Monoclinic Tl2TeO3 from first principles

This crystal was modelled from Rb2TeO3 (C2/m) by replacing Rb by Tl.

The geometry is from PBEsol (VASP, 520 eV cutoff) under symmetry constraints. Single-point runs followed with the hybrid HSE06@PBE (GPAW) and r2SCAN (VASP). Values from the machine-learned potential SevenNet-l3i5 follow a separate relaxation.

Computing times, on virtual CPUs of a shared server
Method | k-points | One run
PBEsol (VASP) | 4×4×3 | not given
r2SCAN (VASP) | 4×4×3 | not given
HSE06@PBE (GPAW) | 2×2×2 | 1.9 min on 4 CPUs
SevenNet-l3i5 | n/a | under 1 s on 1 CPU
One run is the wall time to compute the 12-atom cell from scratch, at fixed geometry with those k-points, plus any analysis of its bands, orbitals and charges, which differs between methods.

A machine-learned potential finds that this structure, once disturbed, distorts and gains at least 13 meV per atom. Spin-orbit coupling is left out of the properties listed below, though the crystal holds Te and Tl.

Property | Method and value
Band gap (eV) | PBEsol gives 2.15, HSE06@PBE gives 3.08, r2SCAN gives 2.56
Formation energy (eV/atom) | PBEsol gives −0.885, SevenNet-l3i5 gives −0.892
Volume per atom (Å³) | PBEsol gives 20.93, SevenNet-l3i5 gives 23.17
Harmonic-mean electron mass (m_e) | PBEsol gives 0.529
Harmonic-mean hole mass (m_e) | PBEsol gives 0.99

In PBEsol the gap is indirect; the valence edge is mainly O p and Tl s.

At 0 K, SevenNet-l3i5 finds it unstable against strain.

The crystal is monoclinic (C2/m). Its primitive cell in fractional coordinates:
a, b, c = 6.565, 6.565, 7.305 Å; α, β, γ = 101.93°, 101.93°, 55.12°
O 0.1196 0.5926 0.195
O 0.4074 0.8804 0.805
O 0.8804 0.4074 0.805
O 0.5926 0.1196 0.195
O 0.8247 0.8247 0.6723
O 0.1753 0.1753 0.3277
Tl 0 0 0
Tl 0.3258 0.3258 0.8624
Tl 0 0 0.5
Tl 0.6742 0.6742 0.1376
Te 0.3391 0.3391 0.3549
Te 0.6609 0.6609 0.6451

Te has 3 O at 1.87 to 1.89 Å.